Relaxed structures: LaAlTeSe

In LaAlTeSe, every Al atom was replaced by Ga or In. Each began in the structure of LaAlTeSe, and the atoms and the lattice relaxed within its symmetry.

LaGaTeSe (Pm), relaxed in PBEsol (VASP):
{"group": "Pm", "cell": {"a": 4.254, "b": 13.092, "c": 6.02, "beta": 110.4}, "sites": [["Ga", "1a", 0.6742, 0, 0.5889], ["Ga", "2c", 0.7059, 0.3242, 0.6158], ["La", "1b", 0.9958, 0.5, 0.9978], ["La", "2c", 0.0057, 0.1561, 0.0023], ["Se", "1a", 0.5723, 0, 0.1506], ["Se", "2c", 0.2934, 0.1623, 0.5879], ["Te", "1b", 0.2748, 0.5, 0.5753], ["Te", "2c", 0.5721, 0.3277, 0.148]]}

LaGaTeSe (Pm), relaxed in r2SCAN (VASP):
{"group": "Pm", "cell": {"a": 4.365, "b": 13.192, "c": 6.111, "beta": 110.29}, "sites": [["Ga", "1a", 0.668, 0, 0.5871], ["Ga", "2c", 0.6884, 0.3235, 0.6121], ["La", "1b", 0.9979, 0.5, 0.997], ["La", "2c", 0.0079, 0.1563, 0.9989], ["Se", "1a", 0.5741, 0, 0.1554], ["Se", "2c", 0.3035, 0.1612, 0.5883], ["Te", "1b", 0.2818, 0.5, 0.5777], ["Te", "2c", 0.575, 0.3272, 0.1523]]}

LaInTeSe (Pm), relaxed in PBEsol (VASP):
{"group": "Pm", "cell": {"a": 4.219, "b": 13.684, "c": 6.166, "beta": 109.98}, "sites": [["In", "1a", 0.753, 0, 0.5898], ["In", "2c", 0.7724, 0.3235, 0.617], ["La", "1b", 0.978, 0.5, 0.0059], ["La", "2c", 0.9825, 0.156, 0.0123], ["Se", "1a", 0.5403, 0, 0.1303], ["Se", "2c", 0.2727, 0.1612, 0.5966], ["Te", "1b", 0.2637, 0.5, 0.5807], ["Te", "2c", 0.5407, 0.3276, 0.131]]}

LaInTeSe (Pm), relaxed in r2SCAN (VASP):
{"group": "Pm", "cell": {"a": 4.331, "b": 13.762, "c": 6.278, "beta": 109.72}, "sites": [["In", "1a", 0.7007, 0, 0.5897], ["In", "2c", 0.7293, 0.3232, 0.6139], ["La", "1b", 0.9917, 0.5, 0.0035], ["La", "2c", 0.0014, 0.1559, 0.0076], ["Se", "1a", 0.5586, 0, 0.1389], ["Se", "2c", 0.2851, 0.1612, 0.5947], ["Te", "1b", 0.2722, 0.5, 0.5819], ["Te", "2c", 0.5584, 0.3271, 0.137]]}

LaInTeSe (Pm), held on the lattice of LaAlTeSe, relaxed in HSE06 (VASP):
{"group": "Pm", "cell": {"a": 4.369, "b": 12.898, "c": 6.128, "beta": 109.99}, "sites": [["In", "1a", 0.8307, 0, 0.5889], ["In", "2c", 0.8365, 0.3227, 0.6117], ["La", "1b", 0.9493, 0.5, 0.0044], ["La", "2c", 0.9511, 0.1565, 0.0182], ["Se", "1a", 0.5149, 0, 0.138], ["Se", "2c", 0.2581, 0.1616, 0.589], ["Te", "1b", 0.2603, 0.5, 0.5797], ["Te", "2c", 0.5125, 0.3283, 0.1359]]}

LaInTeSe (Pm), held on the lattice of LaAlTeSe, relaxed in PBEsol (VASP):
{"group": "Pm", "cell": {"a": 4.28, "b": 12.9, "c": 6.065, "beta": 110.16}, "sites": [["In", "1a", 0.8103, 0, 0.5901], ["In", "2c", 0.8163, 0.3226, 0.6151], ["La", "1b", 0.9585, 0.5, 0.0053], ["La", "2c", 0.9621, 0.1562, 0.0202], ["Se", "1a", 0.5192, 0, 0.1315], ["Se", "2c", 0.2637, 0.1616, 0.591], ["Te", "1b", 0.2607, 0.5, 0.5788], ["Te", "2c", 0.5193, 0.3284, 0.1312]]}

LaInTeSe (Pm), held on the lattice of LaAlTeSe, relaxed in r2SCAN (VASP):
{"group": "Pm", "cell": {"a": 4.419, "b": 12.925, "c": 6.162, "beta": 110.1}, "sites": [["In", "1a", 0.8346, 0, 0.5898], ["In", "2c", 0.8416, 0.3223, 0.6122], ["La", "1b", 0.948, 0.5, 0.0044], ["La", "2c", 0.9503, 0.1564, 0.0197], ["Se", "1a", 0.5145, 0, 0.1391], ["Se", "2c", 0.2541, 0.1612, 0.5851], ["Te", "1b", 0.2585, 0.5, 0.5793], ["Te", "2c", 0.5121, 0.3281, 0.137]]}
